Monoclinic Pd8ZnIn2 from first principles

The starting structure is a calculated one from the Alexandria database (agm003531320).

Method
r2SCAN: meta-GGA DFT (our DFT code), gave the structure
HSE06: hybrid DFT (our DFT code), at the r2SCAN geometry
PBEsol: plane-wave DFT (our DFT code), relaxed for itself
PET-OMat-S: machine-learned potential, relaxed for itself

Computing times, on virtual CPUs of a shared AMD EPYC server
Method | k-points | One run
r2SCAN (our DFT code) | 8×8×5 | 1.8 min on 2 CPUs
r2SCAN (VASP) | 8×8×5 | not given
PBEsol (our DFT code) | 8×8×5 | 2 min on 2 CPUs
r2SCAN+SOC (our DFT code) | 8×8×5 | 2.1 min on 4 CPUs
TM (VASP) | 8×8×5 | not given
HSE06 (our DFT code) | 8×8×5 | 1.7 min on 12 CPUs
PET-OMat-S | n/a | under 1 s on 1 CPU
One run is the wall time to compute the 11-atom cell from scratch, at fixed geometry with those k-points, plus any analysis of its bands, orbitals and charges, which differs between methods.

HSE06 tends to make a metal's bands too wide and its moments too large, so a GGA is often nearer to measurement. The density of states is a broadened average over interpolated bands, and can be 20% or more from the value at the Fermi level itself.

Structure
The crystal is monoclinic (C2/m). Its primitive cell in extended XYZ format, in Å:
11
Lattice="7.0186 -2.0581 0.0238 7.0186 2.0581 0.0238 -1.7507 0 5.9524" pbc="T T T"
Zn 0 0 0
Pd 0.513 0 2.671
Pd 11.774 0 3.329
Pd 0.811 0 5.436
Pd 11.476 0 0.564
Pd 3.597 0 4.84
Pd 8.69 0 1.16
Pd 6.027 0 1.616
Pd 6.26 0 4.384
In 3.346 0 2.046
In 8.94 0 3.954

Properties
Property | r2SCAN | HSE06 | PBEsol | PET-OMat-S
Formation energy (eV/atom) | −0.436 | n/a | −0.401 | −0.402
Volume per atom (Å³) | 15.65 | n/a | 15.31 | 16.13
Bulk modulus (GPa) | n/a | n/a | 169 | 137
Density of states within 0.4 eV of E_F (states/eV per atom) | 0.43 | 0.29 | 0.50 | n/a
Shear modulus (GPa) | n/a | n/a | 49 | 39
Debye temperature from elasticity (K) | n/a | n/a | 281 | 254
Highest phonon at Γ (cm⁻¹) | n/a | n/a | 206 | 191

It has no band gap in r2SCAN, and the states at the Fermi level are mainly Pd d. It has none in HSE06 either.

Stability
At 0 K, PBEsol finds no imaginary vibration at the zone centre.